Orthorhombic FeCo4 from first principles

The starting structure is that of Co (Fm-3m), with 1/5 of the Co replaced by Fe in one ordered arrangement.

Method
PBE: plane-wave DFT (GPAW), gave the structure
PET-OMat-S: machine-learned potential, relaxed for itself

Computing times, on virtual CPUs of a shared server
Method | k-points | One run
PBE (GPAW) | 16×16×16 | 42 min on 8 CPUs
PET-OMat-S | n/a | under 1 s on 1 CPU
One run is the wall time to compute the 5-atom cell from scratch, at fixed geometry with those k-points, plus any analysis of its bands, orbitals and charges, which differs between methods.

The density of states is a broadened average over interpolated bands, and can be 20% or more from the value at the Fermi level itself. Bulk FeCo4 was computed with parallel spins. At its relaxed geometry under PBE, one antiparallel start ends about 155 meV per magnetic atom higher, and no other order was tried.

Properties
Property | PBE | PET-OMat-S
Formation energy (eV/atom) | 0.017 | 0.019
Spin moment per atom (μB) | 1.83 | n/a
Volume per atom (Å³) | 11.16 | 11.05
Bulk modulus (GPa) | n/a | 175
Density of states at E_F (states/eV per atom) | 0.98 | n/a

It has no band gap in PBE, and the states at the Fermi level are mainly Co d.

Stability
At 0 K, PET-OMat-S finds no imaginary vibration in a supercell of 80 atoms.

Structure
The crystal is orthorhombic (Immm). Its primitive cell in extended XYZ format, in Å:
5
Lattice="-2.5155 0 0 0 3.5139 0 1.2577 -1.7569 -6.3147" pbc="T T T"
Fe 0 0 0
Co 0 0 -5.014
Co -1.258 1.757 -3.781
Co 0 0 -2.533
Co -1.258 1.757 -1.301